Relaxed structures: ScInGaN3

In ScInGaN3, every In atom was replaced by Al or Y. Each began in the structure of ScInGaN3, and the atoms and the lattice relaxed within its symmetry.

ScYGaN3 (C2/c), held on the lattice of ScInGaN3, relaxed in PBE:
{"group": "C2/c", "cell": {"a": 5.454, "b": 9.69, "c": 5.492, "beta": 107.88}, "sites": [["Ga", "4e", 0, 0.4262, 0.75], ["N", "4c", 0.25, 0.25, 0], ["N", "8f", 0.2457, 0.4282, 0.4994], ["Sc", "4e", 0, 0.0843, 0.75], ["Y", "4e", 0, 0.2493, 0.25]]}
